In2GaAs2Sb (P-3m1)

The starting structure is that of InAs (Fm-3m), with 1/3 of the As replaced by Sb and 1/3 of the In replaced by Ga in one ordered arrangement.

How was it computed?
We optimised the atoms and lattice with plane-wave PBE, keeping the symmetry. For comparison we relaxed it with the machine-learned potential MACE-MPA-0 and r2SCAN.

Computing times, on virtual CPUs of a shared Intel Xeon (Granite Rapids) server
Method | k-points | One run
PBE | 10×10×4 | 61 s on 1 CPU
r2SCAN | 10×10×4 | 37 s on 1 CPU
MACE-MPA-0 | n/a | under 1 s on 1 CPU
One run is the wall time to compute the 6-atom cell from scratch, at fixed geometry with those k-points, plus any analysis of its bands, orbitals and charges, which differs between methods.

The density of states is a broadened average over interpolated bands, and can be 20% or more from the value at the Fermi level itself.

Where are the atoms?
The crystal is trigonal (P-3m1). Its primitive cell in extended XYZ format, in Å:
6
Lattice="1.9986 -3.4616 0 1.9986 3.4616 0 0 0 10.4215" pbc="T T T"
Ga 0 0 0
As 1.999 1.154 8.94
As 1.999 -1.154 1.482
In 1.999 -1.154 7.304
In 1.999 1.154 3.117
Sb 0 0 5.211

What does the calculation predict?
Property | PBE | MACE-MPA-0 | r2SCAN
Formation energy (eV/atom) | −0.005 | −0.015 | n/a
Volume per atom (Å³) | 24.03 | 23.70 | 23.29
Bulk modulus (GPa) | 57 | 57 | n/a
Density of states at E_F (states/eV per atom) | 0.50 | n/a | 0.43
Shear modulus (GPa) | 19 | 21 | n/a
Debye temperature from elasticity (K) | 196 | 205 | n/a
Highest phonon at Γ (cm⁻¹) | 136 | 124 | 150

It has no band gap in PBE, and the states at the Fermi level are mainly As p and Sb p.

What is known of its stability?
At 0 K, PBE finds no imaginary vibration at the zone centre.